Relaxed structures: YTaGe

One point defect at a time was put into YTaGe: Ta vacancy; Ge-on-Ta antisite; Ta interstitial. The perfect cell has 30 atoms. Its lattice was held, and the atoms relaxed.

A neutral Ta vacancy in YTaGe (I4/mmm), 30-atom cell, relaxed in r2SCAN:
{"group": "C2/m", "cell": {"a": 12.696, "b": 15.707, "c": 8.978, "beta": 135.0}, "sites": [["Ge", "4g", 0, 0.3774, 0], ["Ge", "8j", 0.106, 0.1236, 0.8081], ["Ge", "8j", 0.209, 0.3749, 0.6056], ["Ta", "2c", 0, 0, 0.5], ["Ta", "4i", 0.086, 0, 0.2776], ["Ta", "4i", 0.109, 0.5, 0.3183], ["Ta", "4i", 0.1964, 0.5, 0.0965], ["Ta", "4i", 0.215, 0, 0.118], ["Y", "4g", 0, 0.1751, 0], ["Y", "8j", 0.0926, 0.3294, 0.7872], ["Y", "8j", 0.1958, 0.1735, 0.5964]]}

A neutral Ta vacancy in YTaGe (I4/mmm), 30-atom cell, relaxed in PBEsol:
{"group": "C2/m", "cell": {"a": 12.555, "b": 15.569, "c": 8.878, "beta": 135.0}, "sites": [["Ge", "4h", 0, 0.1235, 0.5], ["Ge", "8j", 0.1052, 0.3755, 0.3073], ["Ge", "8j", 0.2076, 0.1255, 0.105], ["Ta", "2b", 0, 0.5, 0], ["Ta", "4i", 0.088, 0.5, 0.7797], ["Ta", "4i", 0.1053, 0, 0.816], ["Ta", "4i", 0.1971, 0, 0.599], ["Ta", "4i", 0.2162, 0.5, 0.6172], ["Y", "4h", 0, 0.3239, 0.5], ["Y", "8j", 0.0939, 0.1722, 0.2894], ["Y", "8j", 0.1969, 0.3254, 0.0972]]}

A neutral Ge-on-Ta antisite in YTaGe (I4/mmm), 30-atom cell, relaxed in r2SCAN:
{"group": "C2/m", "cell": {"a": 12.696, "b": 15.707, "c": 8.978, "beta": 135.0}, "sites": [["Ge", "2d", 0, 0.5, 0.5], ["Ge", "4g", 0, 0.3778, 0], ["Ge", "8j", 0.1047, 0.122, 0.8051], ["Ge", "8j", 0.2094, 0.3701, 0.6075], ["Ta", "2c", 0, 0, 0.5], ["Ta", "4i", 0.0911, 0, 0.2838], ["Ta", "4i", 0.0993, 0.5, 0.3175], ["Ta", "4i", 0.1969, 0.5, 0.1069], ["Ta", "4i", 0.2185, 0, 0.1187], ["Y", "4g", 0, 0.1727, 0], ["Y", "8j", 0.0961, 0.326, 0.7956], ["Y", "8j", 0.1983, 0.1734, 0.5975]]}

A neutral Ge-on-Ta antisite in YTaGe (I4/mmm), 30-atom cell, relaxed in PBEsol:
{"group": "C2/m", "cell": {"a": 12.555, "b": 15.569, "c": 8.878, "beta": 135.0}, "sites": [["Ge", "2a", 0, 0, 0], ["Ge", "4h", 0, 0.1233, 0.5], ["Ge", "8j", 0.1038, 0.3767, 0.3046], ["Ge", "8j", 0.2086, 0.1298, 0.1067], ["Ta", "2b", 0, 0.5, 0], ["Ta", "4i", 0.0925, 0.5, 0.7865], ["Ta", "4i", 0.0991, 0, 0.8152], ["Ta", "4i", 0.1978, 0, 0.6075], ["Ta", "4i", 0.2166, 0.5, 0.6158], ["Y", "4h", 0, 0.326, 0.5], ["Y", "8j", 0.0968, 0.1748, 0.2963], ["Y", "8j", 0.1986, 0.3256, 0.0984]]}

A neutral Ta interstitial in YTaGe (I4/mmm), 30-atom cell, relaxed in r2SCAN:
31
Lattice="-4.0149 -8.0299 0 -8.0299 4.0149 0 6.0224 2.0075 -7.8534" pbc="T T T"
Ta 1.954 -4.071 -7.817
Ta -2.068 -3.897 -7.839
Ta 3.949 -2.087 -7.834
Ta 1.972 -0.028 -7.79
Ta 3.855 2.023 -7.815
Ta -2.152 3.998 -7.777
Ge -0.092 0.037 -6.06
Ge -0.036 -3.974 -5.921
Ge -4.105 -3.921 -5.89
Ge -3.963 -0.107 -5.905
Ge -4.13 3.987 -5.808
Y 1.985 2.303 -5.266
Y 2.088 -2.32 -5.24
Y -6.114 -2.004 -5.062
Y -1.981 1.969 -5.065
Y -1.937 -1.948 -5.014
Y 1.537 -0.005 -3.853
Y -4.056 -4.071 -2.745
Y -7.868 -3.998 -2.656
Y -8.079 0.035 -2.703
Y -4.041 0.032 -2.706
Ta -0.411 -0.048 -1.964
Ge -2.056 -6.018 -1.929
Ge -2.135 -2.074 -1.906
Ge -6.01 -1.961 -1.929
Ge -6.119 2.012 -1.916
Ge -2.062 2.018 -1.927
Ta -10.119 -4.025 -0.036
Ta -6.007 -4.021 0
Ta -8.043 -2.047 -0.013
Ta -6.062 0.087 -0.018

A neutral Ta interstitial in YTaGe (I4/mmm), 30-atom cell, relaxed in PBEsol:
31
Lattice="-3.9703 -7.9405 0 -7.9405 3.9703 0 5.9554 1.9851 -7.7845" pbc="T T T"
Ta -2.045 -3.86 -7.77
Ta 3.911 -2.066 -7.761
Ta 1.929 -4.022 -7.747
Ta 1.946 -0.033 -7.72
Ta 3.809 1.996 -7.74
Ta -2.125 3.954 -7.709
Ge -0.095 0.036 -5.986
Ge -0.04 -3.93 -5.857
Ge -4.064 -3.867 -5.823
Ge -3.913 -0.112 -5.842
Ge -4.076 3.941 -5.746
Y 2.063 -2.295 -5.19
Y 1.954 2.272 -5.214
Y -6.049 -1.975 -5.004
Y -1.961 1.948 -5.005
Y -1.914 -1.928 -4.949
Y 1.537 -0.009 -3.827
Y -4.018 -4.025 -2.736
Y -7.993 0.032 -2.694
Y -3.993 0.029 -2.701
Y -7.783 -3.946 -2.638
Ta -0.396 -0.049 -1.971
Ge -2.039 -5.95 -1.925
Ge -2.116 -2.056 -1.899
Ge -5.938 -1.933 -1.924
Ge -6.049 1.986 -1.912
Ge -2.043 1.993 -1.921
Ta -10.001 -3.977 -0.036
Ta -5.947 -3.975 -0.002
Ta -7.951 -2.012 -0.015
Ta -5.993 0.087 -0.012
